Relaxed structures: CrCl3

In a sheet of CrCl3, a fraction x of the Cr atoms was replaced by V. Every composition used one cell of 8 atoms with 2 of these sites, and the atoms and the in-plane lattice relaxed.

A sheet of CrCl3, spin-polarized, relaxed in PBEsol (VASP):
8
Lattice="5.9248 -0.0014 0 -2.9612 5.1318 0 0 0 15.6817" pbc="T T F"
Cl 4.816 1.733 6.52
Cl 2.058 3.562 6.52
Cl -0.905 5.038 6.52
Cr 3.964 0.023 7.841
Cr -1.96 3.445 7.841
Cl 3.112 1.734 9.162
Cl -0.053 3.562 9.162
Cl 2.91 5.037 9.162

A sheet of CrCl3, spin-polarized, relaxed in r2SCAN (GPAW):
8
Lattice="6.0023 -0.0015 0 -2.9999 5.1989 0 0 0 15.6817" pbc="T T F"
Cl 4.879 1.756 6.503
Cl 2.084 3.608 6.503
Cl -0.916 5.104 6.503
Cr 4.016 0.023 7.841
Cr -1.986 3.49 7.841
Cl 3.153 1.756 9.178
Cl -0.054 3.609 9.178
Cl 2.948 5.103 9.178

A sheet of VCrCl6, spin-polarized, relaxed in PBEsol (VASP):
8
Lattice="5.9831 -0.0014 0 -2.9903 5.1822 0 0 0 15.6961" pbc="T T F"
Cl 4.844 1.734 6.516
Cl 2.074 3.622 6.516
Cl -0.89 5.079 6.516
Cr 4.003 0.023 7.848
V -1.979 3.479 7.848
Cl 3.162 1.735 9.18
Cl -0.049 3.622 9.18
Cl 2.915 5.078 9.18

A sheet of VCrCl6, spin-polarized, relaxed in PBE (SIESTA):
8
Lattice="6.0918 -0.0015 0 -3.0446 5.2764 0 0 0 15.6961" pbc="T T F"
Cl 4.926 1.763 6.493
Cl 2.112 3.694 6.493
Cl -0.901 5.167 6.493
Cr 4.076 0.024 7.848
V -2.015 3.542 7.848
Cl 3.225 1.764 9.203
Cl -0.051 3.694 9.203
Cl 2.963 5.166 9.203

A sheet of VCl3, spin-polarized, relaxed in PBEsol (VASP):
8
Lattice="6.1012 -0.0015 0 -3.0493 5.2845 0 0 0 15.7234" pbc="T T F"
Cl 4.858 1.785 6.515
Cl 2.17 3.756 6.515
Cl -0.881 5.1 6.515
V 4.082 0.024 7.862
V -2.019 3.548 7.862
Cl 3.307 1.785 9.209
Cl -0.105 3.756 9.209
Cl 2.945 5.099 9.209
